Relaxed structures: FePt3

The amount of Sc in FePt3 was varied, by putting it in place of one Pt atom in cells of 32, 16 and 8 atoms. In each cell the atoms and the lattice relaxed.

FePt3 (Pm-3m), spin-polarized, not the ground state, relaxed in rev-vdW-DF2 (VASP):
{"group": "Pm-3m", "cell": {"a": 3.886}, "sites": [["Fe", "1a", 0, 0, 0], ["Pt", "3c", 0, 0.5, 0.5]]}

FePt3 (Pm-3m), spin-polarized, not the ground state, relaxed in r2SCAN+rVV10 (VASP):
{"group": "Pm-3m", "cell": {"a": 3.882}, "sites": [["Fe", "1a", 0, 0, 0], ["Pt", "3c", 0, 0.5, 0.5]]}

FePt3 (Pm-3m), spin-polarized, not the ground state, relaxed in HSE06 (our DFT code):
{"group": "Pm-3m", "cell": {"a": 3.892}, "sites": [["Fe", "1a", 0, 0, 0], ["Pt", "3c", 0, 0.5, 0.5]]}

Sc substituting for Pt in FePt3 (Pm-3m), 4.17% Sc, spin-polarized, not the ground state, relaxed in r2SCAN (our DFT code):
{"group": "P4/mmm", "cell": {"a": 7.799, "c": 7.795}, "sites": [["Fe", "4j", 0.2599, 0.2599, 0], ["Fe", "4k", 0.2488, 0.2488, 0.5], ["Pt", "1b", 0, 0, 0.5], ["Pt", "1c", 0.5, 0.5, 0], ["Pt", "1d", 0.5, 0.5, 0.5], ["Pt", "2e", 0, 0.5, 0.5], ["Pt", "2f", 0, 0.5, 0], ["Pt", "8s", 0, 0.2496, 0.2461], ["Pt", "8t", 0.2489, 0.5, 0.2529], ["Sc", "1a", 0, 0, 0]]}

Sc substituting for Pt in FePt3 (Pm-3m), 4.17% Sc, spin-polarized, not the ground state, relaxed in PBEsol (our DFT code):
{"group": "P4/mmm", "cell": {"a": 7.725, "c": 7.74}, "sites": [["Fe", "4j", 0.2572, 0.2572, 0], ["Fe", "4k", 0.2487, 0.2487, 0.5], ["Pt", "1b", 0, 0, 0.5], ["Pt", "1c", 0.5, 0.5, 0], ["Pt", "1d", 0.5, 0.5, 0.5], ["Pt", "2e", 0, 0.5, 0.5], ["Pt", "2f", 0, 0.5, 0], ["Pt", "8s", 0, 0.2497, 0.2466], ["Pt", "8t", 0.249, 0.5, 0.252], ["Sc", "1a", 0, 0, 0]]}

Sc substituting for Pt in FePt3 (Pm-3m), 4.17% Sc, spin-polarized, not the ground state, relaxed in HSE06 (our DFT code):
{"group": "P4/mmm", "cell": {"a": 7.797, "c": 7.822}, "sites": [["Fe", "4j", 0.2616, 0.2616, 0], ["Fe", "4k", 0.2493, 0.2493, 0.5], ["Pt", "1b", 0, 0, 0.5], ["Pt", "1c", 0.5, 0.5, 0], ["Pt", "1d", 0.5, 0.5, 0.5], ["Pt", "2e", 0, 0.5, 0.5], ["Pt", "2f", 0, 0.5, 0], ["Pt", "8s", 0, 0.2495, 0.2479], ["Pt", "8t", 0.2487, 0.5, 0.255], ["Sc", "1a", 0, 0, 0]]}

Sc substituting for Pt in FePt3 (Pm-3m), 8.33% Sc, spin-polarized, not the ground state, relaxed in r2SCAN (our DFT code):
{"group": "I4/mmm", "cell": {"a": 7.812, "c": 7.819}, "sites": [["Fe", "8h", 0.2395, 0.2395, 0], ["Pt", "2a", 0, 0, 0], ["Pt", "4c", 0, 0.5, 0], ["Pt", "16n", 0, 0.2509, 0.2562], ["Sc", "2b", 0, 0, 0.5]]}

Sc substituting for Pt in FePt3 (Pm-3m), 8.33% Sc, spin-polarized, not the ground state, relaxed in PBEsol (our DFT code):
{"group": "I4/mmm", "cell": {"a": 7.741, "c": 7.756}, "sites": [["Fe", "8h", 0.242, 0.242, 0], ["Pt", "2a", 0, 0, 0], ["Pt", "4c", 0, 0.5, 0], ["Pt", "16n", 0, 0.2509, 0.2548], ["Sc", "2b", 0, 0, 0.5]]}

Sc substituting for Pt in FePt3 (Pm-3m), 8.33% Sc, spin-polarized, not the ground state, relaxed in HSE06 (our DFT code):
{"group": "I4/mmm", "cell": {"a": 7.804, "c": 7.886}, "sites": [["Fe", "8h", 0.2379, 0.2379, 0], ["Pt", "2a", 0, 0, 0], ["Pt", "4c", 0, 0.5, 0], ["Pt", "16n", 0, 0.2508, 0.2574], ["Sc", "2b", 0, 0, 0.5]]}

Sc substituting for Pt in FePt3 (Pm-3m), 16.7% Sc, spin-polarized, not the ground state, relaxed in r2SCAN (our DFT code):
{"group": "I4/mmm", "cell": {"a": 5.587, "c": 7.7}, "sites": [["Fe", "4c", 0, 0.5, 0], ["Pt", "2a", 0, 0, 0], ["Pt", "8f", 0.25, 0.25, 0.25], ["Sc", "2b", 0, 0, 0.5]]}

Sc substituting for Pt in FePt3 (Pm-3m), 16.7% Sc, spin-polarized, not the ground state, relaxed in PBEsol (our DFT code):
{"group": "I4/mmm", "cell": {"a": 5.522, "c": 7.642}, "sites": [["Fe", "4c", 0, 0.5, 0], ["Pt", "2a", 0, 0, 0], ["Pt", "8f", 0.25, 0.25, 0.25], ["Sc", "2b", 0, 0, 0.5]]}

Sc substituting for Pt in FePt3 (Pm-3m), 16.7% Sc, spin-polarized, not the ground state, relaxed in rev-vdW-DF2 (VASP):
{"group": "I4/mmm", "cell": {"a": 5.566, "c": 7.691}, "sites": [["Fe", "4c", 0, 0.5, 0], ["Pt", "2a", 0, 0, 0], ["Pt", "8f", 0.25, 0.25, 0.25], ["Sc", "2b", 0, 0, 0.5]]}

Sc substituting for Pt in FePt3 (Pm-3m), 16.7% Sc, spin-polarized, not the ground state, relaxed in r2SCAN+rVV10 (VASP):
{"group": "I4/mmm", "cell": {"a": 5.575, "c": 7.691}, "sites": [["Fe", "4c", 0, 0.5, 0], ["Pt", "2a", 0, 0, 0], ["Pt", "8f", 0.25, 0.25, 0.25], ["Sc", "2b", 0, 0, 0.5]]}

Sc substituting for Pt in FePt3 (Pm-3m), 16.7% Sc, spin-polarized, not the ground state, relaxed in HSE06 (our DFT code):
{"group": "I4/mmm", "cell": {"a": 5.621, "c": 7.695}, "sites": [["Fe", "4c", 0, 0.5, 0], ["Pt", "2a", 0, 0, 0], ["Pt", "8f", 0.25, 0.25, 0.25], ["Sc", "2b", 0, 0, 0.5]]}
